Relaxed structures: Pb4S3Se

In Pb4S3Se, a fraction x of the S atoms was replaced by Te. Every composition used one cell of 8 atoms with 3 of these sites, and the atoms and the lattice relaxed.

Pb4TeS2Se (Pmmm), unstable to distortion according to a learned potential, relaxed in PBEsol (VASP):
{"group": "Pmmm", "cell": {"a": 4.315, "b": 6.118, "c": 8.629}, "sites": [["Pb", "1f", 0.5, 0.5, 0], ["Pb", "1h", 0.5, 0.5, 0.5], ["Pb", "2q", 0, 0, 0.2625], ["S", "2r", 0, 0.5, 0.2521], ["Se", "1d", 0.5, 0, 0.5], ["Te", "1b", 0.5, 0, 0]]}
